Relaxed structures: CsKZrF6

In CsKZrF6, every Zr atom was replaced by Ti or Hf. Each began in the structure of CsKZrF6, and the atoms and the lattice relaxed within its symmetry.

CsKZrF6 (P312), relaxed in r2SCAN+D3(BJ) (our DFT code):
{"group": "P312", "cell": {"a": 6.443, "c": 5.648}, "sites": [["Cs", "1a", 0, 0, 0], ["F", "6l", 0.0673, 0.4136, 0.3004], ["K", "1f", "2/3", "1/3", 0.5], ["Zr", "1d", "1/3", "2/3", 0.5]]}

CsKZrF6 (P312), relaxed in MS-PBEl (VASP):
{"group": "P312", "cell": {"a": 6.576, "c": 6.029}, "sites": [["Cs", "1a", 0, 0, 0], ["F", "6l", 0.0726, 0.416, 0.3106], ["K", "1f", "2/3", "1/3", 0.5], ["Zr", "1d", "1/3", "2/3", 0.5]]}

CsKZrF6 (P312), relaxed in rev-vdW-DF2 (CP2K):
{"group": "P312", "cell": {"a": 6.483, "c": 5.788}, "sites": [["Cs", "1a", 0, 0, 0], ["F", "6l", 0.0676, 0.4112, 0.3042], ["K", "1f", "2/3", "1/3", 0.5], ["Zr", "1d", "1/3", "2/3", 0.5]]}

CsKTiF6 (P312), relaxed in PBEsol (our DFT code) (doubtful: two programs disagree under PBEsol):
{"group": "P312", "cell": {"a": 6.219, "c": 5.785}, "sites": [["Cs", "1a", 0, 0, 0], ["F", "6l", 0.0834, 0.421, 0.3148], ["K", "1f", "2/3", "1/3", 0.5], ["Ti", "1d", "1/3", "2/3", 0.5]]}

CsKTiF6 (P312), relaxed in r2SCAN+D3(BJ) (our DFT code):
{"group": "P312", "cell": {"a": 6.244, "c": 5.653}, "sites": [["Cs", "1a", 0, 0, 0], ["F", "6l", 0.0832, 0.4232, 0.3109], ["K", "1f", "2/3", "1/3", 0.5], ["Ti", "1d", "1/3", "2/3", 0.5]]}

CsKTiF6 (P312), relaxed in MS-PBEl (VASP):
{"group": "P312", "cell": {"a": 6.394, "c": 5.989}, "sites": [["Cs", "1a", 0, 0, 0], ["F", "6l", 0.0872, 0.4251, 0.3191], ["K", "1f", "2/3", "1/3", 0.5], ["Ti", "1d", "1/3", "2/3", 0.5]]}

CsKTiF6 (P312), relaxed in rev-vdW-DF2 (CP2K):
{"group": "P312", "cell": {"a": 6.277, "c": 5.853}, "sites": [["Cs", "1a", 0, 0, 0], ["F", "6l", 0.0832, 0.4206, 0.3161], ["K", "1f", "2/3", "1/3", 0.5], ["Ti", "1d", "1/3", "2/3", 0.5]]}

CsKHfF6 (P312), relaxed in PBEsol (our DFT code) (doubtful: two programs disagree under PBEsol):
{"group": "P312", "cell": {"a": 6.393, "c": 5.82}, "sites": [["Cs", "1a", 0, 0, 0], ["F", "6l", 0.0693, 0.4118, 0.3062], ["Hf", "1d", "1/3", "2/3", 0.5], ["K", "1f", "2/3", "1/3", 0.5]]}

CsKHfF6 (P312), relaxed in r2SCAN+D3(BJ) (our DFT code):
{"group": "P312", "cell": {"a": 6.424, "c": 5.664}, "sites": [["Cs", "1a", 0, 0, 0], ["F", "6l", 0.069, 0.4144, 0.3015], ["Hf", "1d", "1/3", "2/3", 0.5], ["K", "1f", "2/3", "1/3", 0.5]]}

CsKHfF6 (P312), relaxed in MS-PBEl (VASP):
{"group": "P312", "cell": {"a": 6.544, "c": 6.024}, "sites": [["Cs", "1a", 0, 0, 0], ["F", "6l", 0.0755, 0.4178, 0.3122], ["Hf", "1d", "1/3", "2/3", 0.5], ["K", "1f", "2/3", "1/3", 0.5]]}

CsKHfF6 (P312), relaxed in rev-vdW-DF2 (CP2K):
{"group": "P312", "cell": {"a": 6.45, "c": 5.785}, "sites": [["Cs", "1a", 0, 0, 0], ["F", "6l", 0.0724, 0.4144, 0.3063], ["Hf", "1d", "1/3", "2/3", 0.5], ["K", "1f", "2/3", "1/3", 0.5]]}

CsKTiF6 (P312), held on the lattice of CsKZrF6, relaxed in r2SCAN (our DFT code) (doubtful: two programs disagree under PBEsol):
{"group": "P312", "cell": {"a": 6.448, "c": 5.789}, "sites": [["Cs", "1a", 0, 0, 0], ["F", "6l", 0.0888, 0.4292, 0.3165], ["K", "1f", "2/3", "1/3", 0.5], ["Ti", "1d", "1/3", "2/3", 0.5]]}

CsKTiF6 (P312), held on the lattice of CsKZrF6, relaxed in PBEsol (our DFT code) (doubtful: two programs disagree under PBEsol):
{"group": "P312", "cell": {"a": 6.405, "c": 5.817}, "sites": [["Cs", "1a", 0, 0, 0], ["F", "6l", 0.0879, 0.4273, 0.3171], ["K", "1f", "2/3", "1/3", 0.5], ["Ti", "1d", "1/3", "2/3", 0.5]]}

CsKTiF6 (P312), held on the lattice of CsKZrF6, relaxed in r2SCAN+D3(BJ) (our DFT code):
{"group": "P312", "cell": {"a": 6.442, "c": 5.652}, "sites": [["Cs", "1a", 0, 0, 0], ["F", "6l", 0.0882, 0.4293, 0.3124], ["K", "1f", "2/3", "1/3", 0.5], ["Ti", "1d", "1/3", "2/3", 0.5]]}

CsKTiF6 (P312), held on the lattice of CsKZrF6, relaxed in MS-PBEl (VASP):
{"group": "P312", "cell": {"a": 6.576, "c": 6.032}, "sites": [["Cs", "1a", 0, 0, 0], ["F", "6l", 0.0916, 0.4312, 0.3214], ["K", "1f", "2/3", "1/3", 0.5], ["Ti", "1d", "1/3", "2/3", 0.5]]}

CsKTiF6 (P312), held on the lattice of CsKZrF6, relaxed in rev-vdW-DF2 (CP2K):
{"group": "P312", "cell": {"a": 6.483, "c": 5.788}, "sites": [["Cs", "1a", 0, 0, 0], ["F", "6l", 0.0872, 0.4284, 0.316], ["K", "1f", "2/3", "1/3", 0.5], ["Ti", "1d", "1/3", "2/3", 0.5]]}
